Magnetic moments of Ni4VGeO8 (Imm2)

The starting structure is that of Ni4TiGeO8 (F-43m), with Ti replaced by V.

Method
VASP relaxed the atoms and the lattice in PBE+U, with PBE PAW potentials (O, V_pv, Ni_pv, Ge_d), a 520 eV cutoff, Gaussian smearing of 0.05 eV, U = 3.25 eV on V d, U = 6.2 eV on Ni d and 5×5×5 k-points along the computed cell's own vectors. r2SCAN was run once at that geometry, with no U, from the same starting spins. The spins are collinear and spin–orbit coupling is left out, so no moment has an orbital part. An atom's moment is the part within a sphere round it, so the atoms' moments needn't add up to the cell's. In a test, such moments on V to Ni lay typically 0.2 to 0.4 μB from measured ordered moments. In a test, a search of spin orders like the one below ended with antiparallel spins for three in four known antiferromagnets, and with parallel ones for seven in eight ferromagnets.

Computing times, on virtual CPUs of a shared Intel Xeon server
Method | k-points | Work | Runs | Total CPU time
PBE+U (VASP) | 5×5×5 | 1 cell of 14 atoms, relaxed | 16 | 1.8 h
r2SCAN (VASP) | 5×5×5 | 1 cell of 14 atoms, fixed geometry | 1 | 29 min
A total includes any relaxation, mostly from another method's geometry, and further runs for band edges, spin states, other properties or references, whose cells and meshes can differ.

The relaxed crystal lies within 0.1 Å of the higher symmetry I-4m2. In a test of crystals so near a higher symmetry, about one in twenty had stopped over 1 meV per atom short of its minimum. The PBE+U formation energy is against the pure elements, each relaxed by the same method but with no U on V or Ni. It includes the fitted corrections of Wang et al. (2021) that the Materials Project uses: −0.687 eV for each O, −1.700 eV for each V and −2.541 eV for each Ni. In a test on known compounds, such values lay typically 0.05 eV per atom from measured enthalpies, and over 0.18 in one case of ten. It doesn't show whether the crystal is stable against other compounds.

Results
Net spin moment of the 14-atom cell: PBE+U gives 1.00 μB, r2SCAN gives 1.00 μB
Formation energy: PBE+U gives −1.711 eV/atom
Volume: PBE+U gives 10.41 Å³ per atom

In PBE+U the state given has antiparallel spins that don't cancel, and a gap at the computed k-points. Its spins started with sizes of 3 μB on V and 1 μB on Ni. The crystal was first relaxed from a start with parallel spins, and two other patterns of signs were then tried at that geometry. The lower lay 50 meV per atom of Ni or V below the first state, so it was relaxed in its turn and is the one given. The first had parallel spins, with a net moment of 9.00 μB for this cell. An order that wasn't tried may lie lower. The relaxation kept the symmetry of the atoms and their starting spins. Any distortions of under 0.02 Å were then averaged out. The crystal started in the space group F-43m and ended in Imm2. That change may belong to this one state at 0 K, and need not be seen in a sample.

Structure
The crystal is orthorhombic (Imm2). Its 14-atom cell in extended XYZ format, in Å:
14
Lattice="0 4.2045 4.2045 4.1303 0.0048 4.1997 4.1303 4.1997 0.0048" pbc="T T T"
O 1.025 3.124 3.124
O 1.025 1.081 1.081
O 3.098 1.082 3.123
O 3.098 3.123 1.082
O 5.175 3.158 3.158
O 5.175 5.251 5.251
O 3.084 5.244 3.165
O 3.084 3.165 5.244
V 0.012 4.205 4.205
Ni 3.092 5.262 5.262
Ni 3.092 3.147 3.147
Ni 5.17 3.155 5.254
Ni 5.17 5.254 3.155
Ge 6.197 6.307 6.307

Spin moments in μB, in the same order of atoms:
PBE+U: −0.03 −0.03 0.00 0.00 −0.03 −0.03 0.03 0.03 1.00 1.78 1.78 −1.77 −1.77 0.00
r2SCAN: −0.04 −0.04 0.01 0.01 −0.04 −0.04 0.05 0.05 0.96 1.66 1.66 −1.64 −1.64 0.00